Relaxed structures: HfTaTi2O8

Biaxial strain was applied to HfTaTi2O8 in the (001) plane. Positive strain is tensile. Indices refer to the conventional cell of the ordered crystal (Pmmm). The atoms and the rest of the lattice relaxed, so that the only stress is the imposed one.

HfTaTi2O8 (Pmmm), -1% biaxial strain in the (001) plane, spin-polarized, relaxed in r2SCAN (VASP):
{"group": "Pmmm", "cell": {"a": 3.045, "b": 6.562, "c": 6.734}, "sites": [["Hf", "1h", 0.5, 0.5, 0.5], ["O", "2m", 0, 0.2013, 0], ["O", "2n", 0, 0.2972, 0.5], ["O", "2s", 0.5, 0, 0.3032], ["O", "2t", 0.5, 0.5, 0.1946], ["Ta", "1e", 0, 0.5, 0], ["Ti", "1b", 0.5, 0, 0], ["Ti", "1c", 0, 0, 0.5]]}

HfTaTi2O8 (Pmmm), -1% biaxial strain in the (001) plane, spin-polarized, relaxed in PBEsol (VASP):
{"group": "Pmmm", "cell": {"a": 3.026, "b": 6.548, "c": 6.729}, "sites": [["Hf", "1h", 0.5, 0.5, 0.5], ["O", "2m", 0, 0.1992, 0], ["O", "2n", 0, 0.2964, 0.5], ["O", "2s", 0.5, 0, 0.3028], ["O", "2t", 0.5, 0.5, 0.1951], ["Ta", "1e", 0, 0.5, 0], ["Ti", "1b", 0.5, 0, 0], ["Ti", "1c", 0, 0, 0.5]]}

HfTaTi2O8 (Pmmm), -0.5% biaxial strain in the (001) plane, spin-polarized, relaxed in r2SCAN (VASP):
{"group": "Pmmm", "cell": {"a": 3.061, "b": 6.595, "c": 6.718}, "sites": [["Hf", "1h", 0.5, 0.5, 0.5], ["O", "2m", 0, 0.2021, 0], ["O", "2n", 0, 0.2976, 0.5], ["O", "2s", 0.5, 0, 0.3032], ["O", "2t", 0.5, 0.5, 0.1939], ["Ta", "1e", 0, 0.5, 0], ["Ti", "1b", 0.5, 0, 0], ["Ti", "1c", 0, 0, 0.5]]}

HfTaTi2O8 (Pmmm), -0.5% biaxial strain in the (001) plane, spin-polarized, relaxed in PBEsol (VASP):
{"group": "Pmmm", "cell": {"a": 3.041, "b": 6.581, "c": 6.713}, "sites": [["Hf", "1h", 0.5, 0.5, 0.5], ["O", "2m", 0, 0.1997, 0], ["O", "2n", 0, 0.2969, 0.5], ["O", "2s", 0.5, 0, 0.3032], ["O", "2t", 0.5, 0.5, 0.1943], ["Ta", "1e", 0, 0.5, 0], ["Ti", "1b", 0.5, 0, 0], ["Ti", "1c", 0, 0, 0.5]]}

HfTaTi2O8 (Pmmm), +0.5% biaxial strain in the (001) plane, spin-polarized, relaxed in r2SCAN (VASP):
{"group": "Pmmm", "cell": {"a": 3.091, "b": 6.661, "c": 6.689}, "sites": [["Hf", "1h", 0.5, 0.5, 0.5], ["O", "2m", 0, 0.2033, 0], ["O", "2n", 0, 0.2987, 0.5], ["O", "2s", 0.5, 0, 0.3035], ["O", "2t", 0.5, 0.5, 0.1926], ["Ta", "1e", 0, 0.5, 0], ["Ti", "1b", 0.5, 0, 0], ["Ti", "1c", 0, 0, 0.5]]}

HfTaTi2O8 (Pmmm), +0.5% biaxial strain in the (001) plane, spin-polarized, relaxed in PBEsol (VASP):
{"group": "Pmmm", "cell": {"a": 3.072, "b": 6.647, "c": 6.683}, "sites": [["Hf", "1h", 0.5, 0.5, 0.5], ["O", "2m", 0, 0.2009, 0], ["O", "2n", 0, 0.298, 0.5], ["O", "2s", 0.5, 0, 0.3036], ["O", "2t", 0.5, 0.5, 0.1929], ["Ta", "1e", 0, 0.5, 0], ["Ti", "1b", 0.5, 0, 0], ["Ti", "1c", 0, 0, 0.5]]}

HfTaTi2O8 (Pmmm), +1% biaxial strain in the (001) plane, spin-polarized, relaxed in r2SCAN (VASP):
{"group": "Pmmm", "cell": {"a": 3.107, "b": 6.673, "c": 6.694}, "sites": [["Hf", "1h", 0.5, 0.5, 0.5], ["O", "2o", 0.5, 0.3031, 0], ["O", "2p", 0.5, 0.1921, 0.5], ["O", "2q", 0, 0, 0.2044], ["O", "2r", 0, 0.5, 0.2991], ["Ta", "1c", 0, 0, 0.5], ["Ti", "1b", 0.5, 0, 0], ["Ti", "1e", 0, 0.5, 0]]}

HfTaTi2O8 (Pmmm), +1% biaxial strain in the (001) plane, spin-polarized, relaxed in PBEsol (VASP):
{"group": "Pmmm", "cell": {"a": 3.087, "b": 6.669, "c": 6.68}, "sites": [["Hf", "1h", 0.5, 0.5, 0.5], ["O", "2o", 0.5, 0.3038, 0], ["O", "2p", 0.5, 0.1923, 0.5], ["O", "2q", 0, 0, 0.2016], ["O", "2r", 0, 0.5, 0.2986], ["Ta", "1c", 0, 0, 0.5], ["Ti", "1b", 0.5, 0, 0], ["Ti", "1e", 0, 0.5, 0]]}

HfTaTi2O8 (Pmmm), +1% biaxial strain in the (001) plane, other dimensions held, spin-polarized, relaxed in r2SCAN (VASP):
{"group": "Pmmm", "cell": {"a": 3.107, "b": 6.694, "c": 6.703}, "sites": [["Hf", "1h", 0.5, 0.5, 0.5], ["O", "2m", 0, 0.2042, 0], ["O", "2n", 0, 0.2992, 0.5], ["O", "2s", 0.5, 0, 0.3035], ["O", "2t", 0.5, 0.5, 0.1921], ["Ta", "1e", 0, 0.5, 0], ["Ti", "1b", 0.5, 0, 0], ["Ti", "1c", 0, 0, 0.5]]}

HfTaTi2O8 (Pmmm), +1% biaxial strain in the (001) plane, other dimensions held, spin-polarized, relaxed in PBEsol (VASP):
{"group": "Pmmm", "cell": {"a": 3.087, "b": 6.68, "c": 6.698}, "sites": [["Hf", "1h", 0.5, 0.5, 0.5], ["O", "2m", 0, 0.2014, 0], ["O", "2n", 0, 0.2987, 0.5], ["O", "2s", 0.5, 0, 0.3041], ["O", "2t", 0.5, 0.5, 0.1923], ["Ta", "1e", 0, 0.5, 0], ["Ti", "1b", 0.5, 0, 0], ["Ti", "1c", 0, 0, 0.5]]}
